Relaxed structures: Zn4SeTe3

One point defect at a time was put into Zn4SeTe3: Zn vacancy (site 3 of 4); Te-on-Se antisite; Zn interstitial. The perfect cell has 32 atoms. Its lattice was held, and the atoms relaxed.

A neutral Zn vacancy (site 3 of 4) in Zn4SeTe3 (P3m1), 32-atom cell, relaxed in r2SCAN:
{"group": "P3m1", "cell": {"a": 8.48, "c": 13.931}, "sites": [["Se", "1a", 0, 0, 0.1892], ["Se", "3d", 0.5001, 0.0002, 0.1886], ["Te", "1a", 0, 0, 0.6718], ["Te", "1c", "2/3", "1/3", 0.4313], ["Te", "1c", "2/3", "1/3", 0.9414], ["Te", "3d", 0.003, 0.5015, 0.6859], ["Te", "3d", 0.1588, 0.3176, 0.4322], ["Te", "3d", 0.1664, 0.3328, 0.9434], ["Zn", "1a", 0, 0, 0.0142], ["Zn", "1c", "2/3", "1/3", 0.2403], ["Zn", "1c", "2/3", "1/3", 0.7504], ["Zn", "3d", 0.0072, 0.5036, 0.4949], ["Zn", "3d", 0.1595, 0.319, 0.7537], ["Zn", "3d", 0.1673, 0.3346, 0.2435], ["Zn", "3d", 0.5004, 0.0008, 0.0126]]}

A neutral Zn vacancy (site 3 of 4) in Zn4SeTe3 (P3m1), 32-atom cell, relaxed in PBEsol:
{"group": "P3m1", "cell": {"a": 8.417, "c": 13.826}, "sites": [["Se", "1a", 0, 0, 0.1895], ["Se", "3d", 0.0004, 0.5002, 0.1894], ["Te", "1a", 0, 0, 0.668], ["Te", "1c", "2/3", "1/3", 0.4317], ["Te", "1c", "2/3", "1/3", 0.9412], ["Te", "3d", 0.0034, 0.5017, 0.6853], ["Te", "3d", 0.1551, 0.3102, 0.4339], ["Te", "3d", 0.1663, 0.3326, 0.9429], ["Zn", "1a", 0, 0, 0.0142], ["Zn", "1c", "2/3", "1/3", 0.2406], ["Zn", "1c", "2/3", "1/3", 0.7501], ["Zn", "3d", 0.0094, 0.5047, 0.4938], ["Zn", "3d", 0.159, 0.3179, 0.7531], ["Zn", "3d", 0.167, 0.334, 0.2447], ["Zn", "3d", 0.5003, 0.0006, 0.0129]]}

A neutral Te-on-Se antisite in Zn4SeTe3 (P3m1), 32-atom cell, relaxed in r2SCAN:
{"group": "P3m1", "cell": {"a": 8.48, "c": 13.931}, "sites": [["Se", "3d", 0.0005, 0.5003, 0.1882], ["Te", "1a", 0, 0, 0.1871], ["Te", "1a", 0, 0, 0.6861], ["Te", "1c", "2/3", "1/3", 0.43], ["Te", "1c", "2/3", "1/3", 0.9455], ["Te", "3d", 0.1678, 0.3356, 0.4322], ["Te", "3d", 0.1683, 0.3365, 0.9409], ["Te", "3d", 0.5009, 0.0018, 0.6871], ["Zn", "1a", 0, 0, 0], ["Zn", "1a", 0, 0, 0.4962], ["Zn", "1c", "2/3", "1/3", 0.2403], ["Zn", "1c", "2/3", "1/3", 0.7561], ["Zn", "3d", 0.001, 0.5005, 0.0115], ["Zn", "3d", 0.1672, 0.3344, 0.7521], ["Zn", "3d", 0.1732, 0.3464, 0.2425], ["Zn", "3d", 0.5006, 0.0011, 0.4985]]}

A neutral Te-on-Se antisite in Zn4SeTe3 (P3m1), 32-atom cell, relaxed in PBEsol:
{"group": "P3m1", "cell": {"a": 8.417, "c": 13.826}, "sites": [["Se", "3d", 0.0003, 0.5002, 0.1884], ["Te", "1a", 0, 0, 0.1872], ["Te", "1a", 0, 0, 0.686], ["Te", "1c", "2/3", "1/3", 0.43], ["Te", "1c", "2/3", "1/3", 0.9455], ["Te", "3d", 0.1678, 0.3356, 0.4321], ["Te", "3d", 0.1683, 0.3367, 0.9408], ["Te", "3d", 0.501, 0.002, 0.6871], ["Zn", "1a", 0, 0, 0.4961], ["Zn", "1a", 0, 0, 0.9999], ["Zn", "1c", "2/3", "1/3", 0.2402], ["Zn", "1c", "2/3", "1/3", 0.7563], ["Zn", "3d", 0.001, 0.5005, 0.0115], ["Zn", "3d", 0.1672, 0.3344, 0.752], ["Zn", "3d", 0.1732, 0.3464, 0.2424], ["Zn", "3d", 0.5006, 0.0012, 0.4985]]}

A neutral Zn interstitial in Zn4SeTe3 (P3m1), 32-atom cell, spin-polarized, relaxed in r2SCAN:
{"group": "P3m1", "cell": {"a": 8.48, "c": 13.931}, "sites": [["Se", "1b", "1/3", "2/3", 0.1877], ["Se", "3d", 0.326, 0.163, 0.1856], ["Te", "1a", 0, 0, 0.428], ["Te", "1a", 0, 0, 0.9404], ["Te", "1b", "1/3", "2/3", 0.6963], ["Te", "3d", 0.0087, 0.5044, 0.4324], ["Te", "3d", 0.3339, 0.167, 0.6863], ["Te", "3d", 0.5004, 0.0008, 0.9448], ["Zn", "1a", 0, 0, 0.236], ["Zn", "1a", 0, 0, 0.752], ["Zn", "1b", "1/3", "2/3", 0.0112], ["Zn", "1b", "1/3", "2/3", 0.5108], ["Zn", "1c", "2/3", "1/3", 0.3232], ["Zn", "3d", 0.3308, 0.1654, 0.0098], ["Zn", "3d", 0.3318, 0.1659, 0.4968], ["Zn", "3d", 0.5, 0.0001, 0.2379], ["Zn", "3d", 0.5019, 0.0038, 0.756]]}

A neutral Zn interstitial in Zn4SeTe3 (P3m1), 32-atom cell, spin-polarized, relaxed in PBEsol:
{"group": "P3m1", "cell": {"a": 8.417, "c": 13.826}, "sites": [["Se", "1b", "1/3", "2/3", 0.1874], ["Se", "3d", 0.3276, 0.1638, 0.187], ["Te", "1a", 0, 0, 0.4281], ["Te", "1a", 0, 0, 0.9412], ["Te", "1b", "1/3", "2/3", 0.6966], ["Te", "3d", 0.0086, 0.5043, 0.4317], ["Te", "3d", 0.3337, 0.1669, 0.686], ["Te", "3d", 0.5005, 0.001, 0.9448], ["Zn", "1a", 0, 0, 0.2362], ["Zn", "1a", 0, 0, 0.7524], ["Zn", "1b", "1/3", "2/3", 0.0106], ["Zn", "1b", "1/3", "2/3", 0.5109], ["Zn", "1c", "2/3", "1/3", 0.323], ["Zn", "3d", 0.0013, 0.5007, 0.2371], ["Zn", "3d", 0.3313, 0.1656, 0.0106], ["Zn", "3d", 0.3325, 0.1662, 0.4964], ["Zn", "3d", 0.5022, 0.0043, 0.7559]]}
